Li2Hg2TeSe (C2/m)

This crystal was built from NaHgSe (C2/m) by replacing 50% of the Se by Te in an ordered pattern, then replacing Na by Li.

Our DFT code relaxed the cell in r2SCAN, with our DFT code's soft PAW datasets, plane waves to 500 eV, Gaussian smearing of 0.02 eV. A copy was also relaxed with the hybrid HSE06 (VASP), PBEsol (our DFT code) and the machine-learned potential PET-MAD-S 1.6.

Computing times, on virtual CPUs of a shared AMD EPYC server
Method | k-points | One run
r2SCAN (our DFT code) | 5×4×5 | 3 min on 1 CPU
PBEsol (our DFT code) | 5×4×5 | 72 s on 1 CPU
r2SCAN+SOC (our DFT code) | 5×4×5 | 2.4 min on 4 CPUs
HSE06 (VASP) | 3×2×3 | not given
HSE06 (our DFT code) | 3×2×3 | 1.7 min on 2 CPUs
PET-MAD-S 1.6 | n/a | under 1 s on 1 CPU
One run is the wall time to compute the 12-atom cell from scratch, at fixed geometry with those k-points, plus any analysis of its bands, orbitals and charges, which differs between methods. Semilocal runs correct the energies, forces and stresses of HSE06 (VASP) and HSE06 (our DFT code) for a coarse k-mesh, and a single run's time leaves them out.

Spin-orbit coupling is left out of the properties listed below, though the crystal holds Hg and Te. The HSE06 k-mesh is coarse, which can put its gap about 0.05 eV off.

Property | r2SCAN | HSE06 | PBEsol | PET-MAD-S 1.6
Band gap (eV) | 0.70 | 1.22 | 0.15 | n/a
Formation energy (eV/atom) | −0.678 | −0.683 | −0.561 | −0.697
Volume per atom (Å³) | 26.59 | 27.05 | 25.07 | 26.75
Bulk modulus (GPa) | n/a | n/a | 21 | 20
Harmonic-mean electron mass (m_e) | 0.239 | n/a | n/a | n/a
Harmonic-mean hole mass (m_e) | 0.31 | n/a | n/a | n/a
Shear modulus (GPa) | n/a | n/a | 9 | 10
Debye temperature from elasticity (K) | n/a | n/a | 133 | 135

In r2SCAN the gap is indirect.

At 0 K, r2SCAN finds a vibration that is very soft or unstable, though PBEsol finds no imaginary vibration at the zone centre.

The crystal is monoclinic (C2/m). Its primitive cell in POSCAR format:
Li2Hg2TeSe
1.0
0 4.7132 0
-7.529 0 -0.0833
3.8439 -2.3566 9.034
Li Te Se Hg
4 2 2 4
Direct
0.0508 0.792 0.1016
0.5605 0.3666 0.1209
0.4492 0.708 0.8984
0.9395 0.1334 0.8791
0.4079 0.2858 0.8157
0.0921 0.2142 0.1843
0.9101 0.764 0.8202
0.5899 0.736 0.1798
0.305 0.9201 0.61
0.8084 0.4164 0.6168
0.195 0.5799 0.39
0.6916 0.0836 0.3832